Relaxed structures: Ge3N4

In Ge3N4, a fraction x of the Ge atoms was replaced by Si. Every composition used one cell of 28 atoms with 12 of these sites, and the atoms and the lattice relaxed.

Si2GeN4 (P1), relaxed in LDA:
28
Lattice="3.9222 -6.8304 0.0451 3.9207 6.8295 -0.0317 0.0097 -0.032 5.6955" pbc="T T T"
N 1.726 2.328 0.048
N 5.146 4.164 -0.012
Si 1.655 0.605 0.129
Si 6.499 1.185 0.104
Ge 3.608 5.144 0.128
N 3.927 -6.72 0.176
N 3.91 -2.362 1.003
Si 5.28 -3.35 1.323
Si 2.322 -2.954 1.333
Ge 4.166 -0.581 1.291
N 2.412 -0.069 1.52
N 6.524 2.18 1.493
N 6.517 -2.168 1.597
N 5.107 -4.207 2.804
N 1.743 -2.371 2.89
N 5 -0.306 2.911
N 3.932 6.706 2.949
Ge 3.581 -5.166 2.978
Si 6.494 -1.178 3.01
Si 1.662 -0.628 2.985
N 4.014 2.244 3.823
Si 4.165 0.558 4.15
Ge 2.342 2.891 4.117
Si 5.328 3.323 4.147
N 2.67 -4.655 4.449
N 6.601 -2.169 4.384
N 2.492 0.051 4.36
N 5.011 0.294 5.642
